Relaxed structures: CH3F

Hydrostatic pressure was applied to CH3F. The atoms and the lattice relaxed at each pressure.

CH3F (P21/c), relaxed in r2SCAN+D3(BJ) (GPAW):
{"group": "P2_1/c", "cell": {"a": 3.826, "b": 7.425, "c": 6.585, "beta": 112.06}, "sites": [["C", "4e", 0.1206, 0.1447, 0.2654], ["F", "4e", 0.3234, 0.1919, 0.8068], ["H", "4e", 0.1161, 0.0968, 0.4206], ["H", "4e", 0.1634, 0.6712, 0.3515], ["H", "4e", 0.2653, 0.0492, 0.1988]]}

CH3F (P21/c), relaxed in LDA (CP2K):
{"group": "P2_1/c", "cell": {"a": 3.709, "b": 7.157, "c": 6.32, "beta": 112.19}, "sites": [["C", "4e", 0.118, 0.1504, 0.267], ["F", "4e", 0.3251, 0.1796, 0.8086], ["H", "4e", 0.117, 0.1001, 0.431], ["H", "4e", 0.1796, 0.6765, 0.3553], ["H", "4e", 0.2673, 0.0503, 0.1962]]}

CH3F (P21/c), at 2 GPa, relaxed in rVV10 (our DFT code) (doubtful: the cells may differ in a second way, such as a distortion that only some of them made, so their differences needn't come from the stated change):
{"group": "P2_1/c", "cell": {"a": 3.882, "b": 6.762, "c": 6.258, "beta": 112.33}, "sites": [["C", "4e", 0.1353, 0.1477, 0.2838], ["F", "4e", 0.3659, 0.1793, 0.8378], ["H", "4e", 0.1545, 0.6961, 0.2916], ["H", "4e", 0.1936, 0.0678, 0.4457], ["H", "4e", 0.211, 0.0598, 0.1619]]}

CH3F (P21/c), at 2 GPa, relaxed in r2SCAN+D3(BJ) (GPAW) (doubtful: the cells may differ in a second way, such as a distortion that only some of them made, so their differences needn't come from the stated change):
{"group": "P2_1/c", "cell": {"a": 3.91, "b": 6.557, "c": 6.258, "beta": 112.51}, "sites": [["C", "4e", 0.1351, 0.1525, 0.2879], ["F", "4e", 0.3694, 0.1756, 0.8448], ["H", "4e", 0.1497, 0.7052, 0.2745], ["H", "4e", 0.1901, 0.0674, 0.1557], ["H", "4e", 0.2018, 0.0617, 0.4441]]}

CH3F (P21/c), at 2 GPa, relaxed in HSE06+D3(BJ) (our DFT code) (doubtful: the cells may differ in a second way, such as a distortion that only some of them made, so their differences needn't come from the stated change):
{"group": "P2_1/c", "cell": {"a": 3.922, "b": 6.868, "c": 6.375, "beta": 112.53}, "sites": [["C", "4e", 0.14, 0.1463, 0.2822], ["F", "4e", 0.3591, 0.1874, 0.8348], ["H", "4e", 0.1469, 0.6901, 0.2982], ["H", "4e", 0.1879, 0.0687, 0.4394], ["H", "4e", 0.2202, 0.0573, 0.168]]}

CH3F (P21/c), at 2 GPa, relaxed in LDA (CP2K) (doubtful: the cells may differ in a second way, such as a distortion that only some of them made, so their differences needn't come from the stated change):
{"group": "P2_1/c", "cell": {"a": 3.788, "b": 6.518, "c": 6.038, "beta": 112.04}, "sites": [["C", "4e", 0.1315, 0.1538, 0.2849], ["F", "4e", 0.3662, 0.1709, 0.84], ["H", "4e", 0.1664, 0.7041, 0.2846], ["H", "4e", 0.1967, 0.0647, 0.151], ["H", "4e", 0.198, 0.0654, 0.4504]]}

CH3F (P21/c), at 4 GPa, relaxed in rVV10 (our DFT code) (doubtful: the cells may differ in a second way, such as a distortion that only some of them made, so their differences needn't come from the stated change):
{"group": "P2_1/c", "cell": {"a": 3.58, "b": 7.067, "c": 6.123, "beta": 111.1}, "sites": [["C", "4e", 0.1196, 0.1425, 0.2704], ["F", "4e", 0.3383, 0.1828, 0.8148], ["H", "4e", 0.1163, 0.0939, 0.4385], ["H", "4e", 0.1805, 0.6721, 0.3534], ["H", "4e", 0.2769, 0.0431, 0.1981]]}

CH3F (P21/c), at 4 GPa, relaxed in LDA (CP2K) (doubtful: the cells may differ in a second way, such as a distortion that only some of them made, so their differences needn't come from the stated change):
{"group": "P2_1/c", "cell": {"a": 3.49, "b": 6.862, "c": 5.955, "beta": 110.5}, "sites": [["C", "4e", 0.1123, 0.1509, 0.2705], ["F", "4e", 0.3354, 0.1732, 0.8173], ["H", "4e", 0.0984, 0.0996, 0.4413], ["H", "4e", 0.1932, 0.6812, 0.3586], ["H", "4e", 0.2741, 0.0462, 0.1974]]}
